Relaxed structures: TaNbTe4

Biaxial strain was applied to TaNbTe4 in the (0001) plane. Positive strain is tensile. The atoms and the rest of the lattice relaxed, so that the only stress is the imposed one.

TaNbTe4 (P-6m2), -2% biaxial strain in the (0001) plane, relaxed in rev-vdW-DF2 (VASP):
{"group": "P-6m2", "cell": {"a": 3.589, "c": 14.008}, "sites": [["Nb", "1b", 0, 0, 0.5], ["Ta", "1e", "2/3", "1/3", 0], ["Te", "2g", 0, 0, 0.1335], ["Te", "2i", "2/3", "1/3", 0.3663]]}

TaNbTe4 (P-6m2), -1% biaxial strain in the (0001) plane, relaxed in rev-vdW-DF2 (VASP):
{"group": "P-6m2", "cell": {"a": 3.626, "c": 13.94}, "sites": [["Nb", "1b", 0, 0, 0.5], ["Ta", "1e", "2/3", "1/3", 0], ["Te", "2g", 0, 0, 0.1331], ["Te", "2i", "2/3", "1/3", 0.3667]]}

TaNbTe4 (P-6m2), +1% biaxial strain in the (0001) plane, relaxed in rev-vdW-DF2 (VASP):
{"group": "P-6m2", "cell": {"a": 3.699, "c": 13.818}, "sites": [["Nb", "1b", 0, 0, 0.5], ["Ta", "1e", "2/3", "1/3", 0], ["Te", "2g", 0, 0, 0.1322], ["Te", "2i", "2/3", "1/3", 0.3677]]}

TaNbTe4 (P-6m2), +2% biaxial strain in the (0001) plane, relaxed in rev-vdW-DF2 (VASP):
{"group": "P-6m2", "cell": {"a": 3.736, "c": 13.754}, "sites": [["Nb", "1b", 0, 0, 0.5], ["Ta", "1e", "2/3", "1/3", 0], ["Te", "2g", 0, 0, 0.1318], ["Te", "2i", "2/3", "1/3", 0.3681]]}

TaNbTe4 (P-6m2), +2% biaxial strain in the (0001) plane, other dimensions held, relaxed in rev-vdW-DF2 (VASP):
{"group": "P-6m2", "cell": {"a": 3.736, "c": 13.88}, "sites": [["Nb", "1b", 0, 0, 0.5], ["Ta", "1e", "2/3", "1/3", 0], ["Te", "2g", 0, 0, 0.1308], ["Te", "2i", "2/3", "1/3", 0.3691]]}
